Relaxed structures: O

In pure O, every O atom was replaced by S or Se. Each began in the structure of O, and the atoms and the lattice relaxed within its symmetry.

O (Cmcm), relaxed in r2SCAN+rVV10 (VASP):
{"group": "Cmcm", "cell": {"a": 7.283, "b": 3.997, "c": 2.99}, "sites": [["O", "8g", 0.0839, 0.1853, 0.75]]}

O (Cmcm), relaxed in LDA (SIESTA) (doubtful: it relaxed to a cell whose proportions differ from the given one's by over 8%):
{"group": "Cmcm", "cell": {"a": 7.151, "b": 3.85, "c": 2.94}, "sites": [["O", "8g", 0.0852, 0.1886, 0.75]]}

S (Cmcm), relaxed in HSE06+D3 (VASP):
{"group": "Cmcm", "cell": {"a": 9.84, "b": 5.45, "c": 3.845}, "sites": [["S", "8g", 0.0946, 0.1723, 0.75]]}

S (Cmcm), relaxed in rev-vdW-DF2 (VASP):
{"group": "Cmcm", "cell": {"a": 9.458, "b": 5.131, "c": 3.88}, "sites": [["S", "8g", 0.1001, 0.1897, 0.75]]}

Se (Cmcm), unstable to distortion according to a learned potential, relaxed in HSE06+D3 (VASP):
{"group": "Cmcm", "cell": {"a": 10.213, "b": 5.828, "c": 4.178}, "sites": [["Se", "8g", 0.1051, 0.1767, 0.75]]}

Se (Cmcm), unstable to distortion according to a learned potential, relaxed in rev-vdW-DF2 (VASP):
{"group": "Cmcm", "cell": {"a": 9.939, "b": 5.555, "c": 4.21}, "sites": [["Se", "8g", 0.1104, 0.1919, 0.75]]}

Se (Cmcm), unstable to distortion according to a learned potential, relaxed in r2SCAN+rVV10 (VASP):
{"group": "Cmcm", "cell": {"a": 10.023, "b": 5.572, "c": 4.186}, "sites": [["Se", "8g", 0.1079, 0.1897, 0.75]]}

Se (Cmcm), unstable to distortion according to a learned potential, relaxed in LDA (SIESTA):
{"group": "Cmcm", "cell": {"a": 9.621, "b": 5.432, "c": 4.158}, "sites": [["Se", "8g", 0.1156, 0.1954, 0.75]]}
